Trigonal Ga2B2As3Sb from first principles

Ga2B2As3Sb was modelled from Ga2Al2As3Sb (P3m1; itself made from AlAs by substitution) by replacing Al by B.

Method
The geometry is from r2SCAN (our DFT code, 500 eV cutoff) under symmetry constraints. Values from the hybrid HSE06 (our DFT code) follow a separate relaxation.

Computing times, on virtual CPUs of a shared AMD EPYC server
Method | k-points | One run
r2SCAN (our DFT code) | 10×10×3 | 55 s on 1 CPU
r2SCAN (GPAW) | 10×10×3 | not given
rSCAN (GPAW) | 10×10×3 | not given
HSE06 (our DFT code) | 10×10×3 | 53 s on 6 CPUs
One run is the wall time to compute the 8-atom cell from scratch, at fixed geometry with those k-points, plus any analysis of its bands, orbitals and charges, which differs between methods.

r2SCAN: This metal's shear constants change too much with the k-mesh or smearing to give. The hardness isn't simulated, but is estimated as 0.151 times the shear modulus, by Teter's empirical rule. In tests on known covalent crystals, that was typically within 20% of the measured hardness, and at times 50% off. It leaves out the hardening of real samples by alloying, dopants and other defects. HSE06 tends to make a metal's bands too wide and its moments too large, so a GGA is often nearer to measurement.

Properties
Property | Method and value
Formation energy (eV/atom) | r2SCAN gives 0.109, HSE06 gives 0.116
Volume per atom (Å³) | r2SCAN gives 19.28, HSE06 gives 19.21
Bulk modulus (GPa) | r2SCAN gives 82, HSE06 gives 83
Vickers hardness estimate (GPa) | HSE06 gives 7.0

It has no band gap in r2SCAN. It has none in HSE06 either. The machine-learned potential PET-OMat-S disagrees on the Vickers hardness estimate, giving 4.6 GPa.

Stability
At 0 K, PBEsol in our DFT code finds no imaginary vibration at the zone centre. In r2SCAN it is unstable against its elements.

Structure
The crystal is trigonal (P3m1). Its primitive cell in JSON:
{"lattice_angstrom": [[3.7406, 0.0, 0.0], [-1.8703, 3.2394, 0.0], [0.0, 0.0, 12.7308]], "species": ["B", "B", "Ga", "Ga", "As", "As", "As", "Sb"], "fractional": [[0.3333, 0.6667, 0.5208], [0.6667, 0.3333, 0.7362], [0.3333, 0.6667, 0.9754], [0.6667, 0.3333, 0.2814], [0.6667, 0.3333, 0.4714], [0.3333, 0.6667, 0.6855], [0.6667, 0.3333, 0.9007], [0.3333, 0.6667, 0.1807]]}